Computed properties of Ga2SbSe (R-3m)

Ga2SbSe was derived from Sc2SbSe (R-3m) by replacing Sc by Ga.

Method
Our DFT code relaxed the cell in PBEsol, with our DFT code's soft PAW datasets, plane waves to 420 eV, Gaussian smearing of 0.1 eV. A copy was also relaxed with the hybrid HSE06 (our DFT code), the machine-learned potential PET-OMat-S and r2SCAN (our DFT code).

Computing times, on virtual CPUs of a shared AMD EPYC server
Method | k-points | One run
PBEsol (our DFT code) | 11×11×11 | 35 s on 1 CPU
r2SCAN (our DFT code) | 11×11×11 | 69 s on 1 CPU
mBEEF (VASP) | 11×11×11 | not given
HSE06 (our DFT code) | 9×9×9 | 1.7 min on 8 CPUs
PET-OMat-S | n/a | under 1 s on 1 CPU
One run is the wall time to compute the 4-atom cell from scratch, at fixed geometry with those k-points, plus any analysis of its bands, orbitals and charges, which differs between methods.

The Fermi velocity is from interpolated bands, which at times puts it 10 to 20% too low. HSE06 tends to make a metal's bands too wide and its moments too large, so a GGA is often nearer to measurement. The density of states is a broadened average over interpolated bands, and can be 20% or more from the value at the Fermi level itself.

Structure
The crystal is trigonal, R-3m (No. 166, hexagonal axes), with a = 3.880 Å, c = 19.868 Å. Its sites are Ga 6c (0, 0, 0.2468); Se 3b (0, 0, 1/2); Sb 3a (0, 0, 0).

Properties
Formation energy (eV/atom): PBEsol gives −0.161, HSE06 gives −0.145, PET-OMat-S gives −0.122, r2SCAN gives −0.143
Volume per atom (Å³): PBEsol gives 21.58, HSE06 gives 22.03, PET-OMat-S gives 22.90, r2SCAN gives 22.09
Bulk modulus (GPa): PET-OMat-S gives 53, r2SCAN gives 64
Density of states at E_F (states/eV per atom): PBEsol gives 0.36, HSE06 gives 0.28, r2SCAN gives 0.33
Highest phonon at Γ (cm⁻¹): PBEsol gives 156, PET-OMat-S gives 147, r2SCAN gives 155
Mean Fermi velocity (10⁵ m/s): PBEsol gives 10.0, HSE06 gives 12.1, r2SCAN gives 10.2

It has no band gap in PBEsol, and the states at the Fermi level are mainly Sb p, Ga p and Ga s. It has none in HSE06 either. TM in the program VASP has no result, as its relaxation didn't settle in 14 steps.

Stability
At 0 K, PBEsol finds no imaginary vibration at the zone centre.